Computed properties of Cs2TiBr4I2 (Immm)

Cs2TiBr4I2 was modelled from Rb2TiBr4I2 (C2/m) by replacing Rb by Cs.

Method
VASP relaxed the cell in r2SCAN, with PBE PAW potentials (Ti_sv, Br, I, Cs_sv), a 450 eV cutoff, Gaussian smearing of 0.02 eV. A copy was also relaxed with the hybrid HSE06 (VASP).

Computing times, on virtual CPUs of a shared Intel Xeon server
Method | k-points | One run
r2SCAN (VASP) | 4×4×4 | not given
r2SCAN (GPAW) | 4×4×4 | 8.9 min on 8 CPUs
SCAN (VASP) | 4×4×4 | not given
HSE06 (VASP) | 2×2×2 | not given
M08-HX (VASP) | 3×3×3 | not given
One run is the wall time to compute the 9-atom cell from scratch, at fixed geometry with those k-points, plus any analysis of its bands, orbitals and charges, which differs between methods. Semilocal runs correct the energies, forces and stresses of HSE06 (VASP) for a coarse k-mesh, and a single run's time leaves them out.

To within 0.02 Å, the relaxed crystal has the higher symmetry I4/mmm. In a test of crystals so near a higher symmetry, about one in twenty had stopped over 1 meV per atom short of its minimum. Spin-orbit coupling is left out of the properties listed below, though the crystal holds I. The formation energy's elemental references include the Br2 molecule and the I2 molecule. The HSE06 k-mesh is coarse, which can put its gap about 0.05 eV off.

Structure
The crystal is orthorhombic (Immm). Its primitive cell in POSCAR format:
Cs2TiBr4I2
1.0
6.7536 -3.9704 -0.1616
6.7536 3.9704 -0.1616
-4.5159 0 6.5349
Ti Br Cs I
1 4 2 2
Direct
0 0 0
0.776 0.224 0.7761
0.224 0.776 0.2239
0.776 0.224 0.2239
0.224 0.776 0.7761
0.2502 0.2502 0.7502
0.7498 0.7498 0.2498
0.2551 0.2551 0.2551
0.7449 0.7449 0.7449

Properties
Band gap (eV): r2SCAN gives 1.37, HSE06 gives 2.30
Formation energy (eV/atom): r2SCAN gives −1.750, HSE06 gives −1.605
Volume per atom (Å³): r2SCAN gives 38.30, HSE06 gives 39.71
Harmonic-mean hole mass (m_e): r2SCAN gives 1.07

In r2SCAN the gap is indirect; the valence edge is mainly I p and Br p; the conduction edge is mainly Ti d. M08-HX typically makes a semiconductor's gap 2.1 eV too wide. The hybrid M08-HX in the program VASP disagrees on the band gap, giving 5.08 eV. Local-orbital LDA in the program SIESTA disagrees on the volume per atom, giving 31.91 Å³.

Experiment
The measured optical gap is 1.13 eV (quoted by Murugan et al., 2023; on samples of about this composition whose sites are disordered; an optical onset is not the band gap), while HSE06 gives 2.30 eV.

Stability
At 0 K, PBEsol in the program GPAW finds no imaginary vibration at the zone centre.